Relaxed structures: Ca2NI

In Ca2NI at 0.5 GPa, every Ca atom was replaced by Zn, Sr or Ba. Each began in the structure of Ca2NI, and the atoms and the lattice relaxed at 0.5 GPa within its symmetry.

Zn2NI (P63/mmc), at 0.5 GPa, relaxed in r2SCAN (our DFT code):
{"group": "P6_3/mmc", "cell": {"a": 3.473, "c": 12.609}, "sites": [["I", "2c", "1/3", "2/3", 0.25], ["N", "2a", 0, 0, 0], ["Zn", "4f", "1/3", "2/3", 0.5725]]}

Zn2NI (P63/mmc), at 0.5 GPa, relaxed in PBEsol (our DFT code):
{"group": "P6_3/mmc", "cell": {"a": 3.431, "c": 12.539}, "sites": [["I", "2c", "1/3", "2/3", 0.25], ["N", "2a", 0, 0, 0], ["Zn", "4f", "1/3", "2/3", 0.573]]}

Zn2NI (P63/mmc), at 0.5 GPa, relaxed in rev-vdW-DF2 (CP2K):
{"group": "P6_3/mmc", "cell": {"a": 3.504, "c": 12.759}, "sites": [["I", "2c", "1/3", "2/3", 0.25], ["N", "2a", 0, 0, 0], ["Zn", "4f", "1/3", "2/3", 0.5725]]}

Sr2NI (P63/mmc), at 0.5 GPa, relaxed in r2SCAN (our DFT code):
{"group": "P6_3/mmc", "cell": {"a": 4.001, "c": 15.448}, "sites": [["I", "2c", "1/3", "2/3", 0.25], ["N", "2a", 0, 0, 0], ["Sr", "4f", "1/3", "2/3", 0.5849]]}

Sr2NI (P63/mmc), at 0.5 GPa, relaxed in PBEsol (our DFT code):
{"group": "P6_3/mmc", "cell": {"a": 3.945, "c": 15.307}, "sites": [["I", "2c", "1/3", "2/3", 0.25], ["N", "2a", 0, 0, 0], ["Sr", "4f", "1/3", "2/3", 0.5855]]}

Sr2NI (P63/mmc), at 0.5 GPa, relaxed in rev-vdW-DF2 (CP2K):
{"group": "P6_3/mmc", "cell": {"a": 4.015, "c": 15.406}, "sites": [["I", "2c", "1/3", "2/3", 0.25], ["N", "2a", 0, 0, 0], ["Sr", "4f", "1/3", "2/3", 0.5859]]}

Ba2NI (P63/mmc), at 0.5 GPa, relaxed in r2SCAN (our DFT code):
{"group": "P6_3/mmc", "cell": {"a": 4.188, "c": 16.628}, "sites": [["Ba", "4f", "1/3", "2/3", 0.5867], ["I", "2c", "1/3", "2/3", 0.25], ["N", "2a", 0, 0, 0]]}

Ba2NI (P63/mmc), at 0.5 GPa, relaxed in PBEsol (our DFT code):
{"group": "P6_3/mmc", "cell": {"a": 4.115, "c": 16.451}, "sites": [["Ba", "4f", "1/3", "2/3", 0.5873], ["I", "2c", "1/3", "2/3", 0.25], ["N", "2a", 0, 0, 0]]}

Ba2NI (P63/mmc), at 0.5 GPa, relaxed in rev-vdW-DF2 (CP2K):
{"group": "P6_3/mmc", "cell": {"a": 4.216, "c": 16.663}, "sites": [["Ba", "4f", "1/3", "2/3", 0.5881], ["I", "2c", "1/3", "2/3", 0.25], ["N", "2a", 0, 0, 0]]}
